Orthorhombic Lu2GaSi2 from first principles

Lu2GaSi2 was built from Lu2AlSi2 (Immm) by replacing Al by Ga.

Method
Our DFT code relaxed the cell in r2SCAN, with our DFT code's soft PAW datasets, plane waves to 500 eV, Gaussian smearing of 0.1 eV. A copy was also relaxed with PBEsol (our DFT code) and the machine-learned potential PET-OMat-S.

Computing times, on virtual CPUs of a shared AMD EPYC server
Method | k-points | One run
r2SCAN (our DFT code) | 12×12×12 | 1.9 min on 1 CPU
r2SCAN (VASP) | 12×12×12 | not given
PBEsol (our DFT code) | 12×12×12 | 66 s on 1 CPU
r2SCAN+SOC (our DFT code) | 12×12×12 | 1.8 min on 2 CPUs
HSE06 (our DFT code) | 10×10×10 | 40 s on 12 CPUs
HSEsol+SOC (our DFT code) | 10×10×10 | 3.3 min on 16 CPUs
PET-OMat-S | n/a | under 1 s on 1 CPU
One run is the wall time to compute the 5-atom cell from scratch, at fixed geometry with those k-points, plus any analysis of its bands, orbitals and charges, which differs between methods.

The density of states is a broadened average over interpolated bands, and can be 20% or more from the value at the Fermi level itself.

Structure
data_Lu2GaSi2
_symmetry_space_group_name_H-M 'Immm'
_symmetry_Int_Tables_number 71
_cell_length_a 3.942
_cell_length_b 5.797
_cell_length_c 8.3
_cell_angle_alpha 90
_cell_angle_beta 90
_cell_angle_gamma 90
loop_
_atom_site_label
_atom_site_fract_x
_atom_site_fract_y
_atom_site_fract_z
Ga1 0.5 0 0
Si1 0 0.2954 0
Lu1 0 0 0.2839

Properties
Formation energy (eV/atom): r2SCAN gives −0.707, PBEsol gives −0.722, PET-OMat-S gives −0.655
Volume per atom (Å³): r2SCAN gives 18.97, PBEsol gives 18.53, PET-OMat-S gives 19.31
Bulk modulus (GPa): PET-OMat-S gives 90
Density of states at E_F (states/eV per atom): r2SCAN gives 0.38, PBEsol gives 0.42
Highest phonon at Γ (cm⁻¹): PBEsol gives 416, PET-OMat-S gives 398

It has no band gap in r2SCAN, and the states at the Fermi level are mainly Lu d. It has none in HSE06 or HSEsol+SOC either.

Stability
At 0 K, PBEsol finds no imaginary vibration at the zone centre.